Computed properties of HfZrPt2Se8 (C2/m)

This crystal was built from HfPtSe4 (P2/m; itself made from PtSe2 by substitution) by replacing 50% of the Hf by Zr in an ordered pattern.

Method
The geometry is from PBE+D3(BJ) (VASP, 450 eV cutoff) under symmetry constraints. Single-point runs followed with the hybrid HSEsol (VASP). Values from the machine-learned potential PET-MAD-S 1.6+D3(BJ) follow a separate relaxation.

Computing times, on virtual CPUs of a shared server
Method | k-points | One run
PBE+D3(BJ) (VASP) | 4×4×4 | 3.9 min on 1 CPU
HSEsol (VASP) | 2×2×2 | 5.1 min on 4 CPUs
PET-MAD-S 1.6+D3(BJ) | n/a | under 1 s on 1 CPU
One run is the wall time to compute the 12-atom cell from scratch, at fixed geometry with those k-points, plus any analysis of its bands, orbitals and charges, which differs between methods.

A machine-learned potential finds that this structure, once disturbed, distorts and gains at least 20 meV per atom. Spin-orbit coupling is left out of the properties listed below, though the crystal holds Pt.

Properties
Property | Method and value
Band gap (eV) | PBE+D3(BJ) gives 0.00, HSEsol gives 0.39
Formation energy (eV/atom) | PBE+D3(BJ) gives −0.759, PET-MAD-S 1.6+D3(BJ) gives −0.909
Volume per atom (Å³) | PBE+D3(BJ) gives 22.29, PET-MAD-S 1.6+D3(BJ) gives 23.20
Bulk modulus (GPa) | PET-MAD-S 1.6+D3(BJ) gives 37

It has no band gap in PBE+D3(BJ).

Stability
At 0 K, PET-MAD-S 1.6+D3(BJ) finds it unstable, with imaginary vibration at the zone centre (down to 71i cm⁻¹).

Structure
The crystal is monoclinic, C2/m (No. 12), with a = 11.775 Å, b = 7.496 Å, c = 8.254 Å, β = 132.8°. Its sites are Se 8j (0.4524, 0.248, 0.180), 4i (0.3040, 0, 0.351), 4i (0.1985, 0, 0.652); Zr 2a (0, 0, 0); Hf 2b (0, 1/2, 0); Pt 4f (1/4, 1/4, 1/2). Hf has 6 Se at 2.65 to 2.67 Å; Zr has 6 Se at 2.67 to 2.69 Å; Pt has 6 Se at 2.54 to 2.59 Å.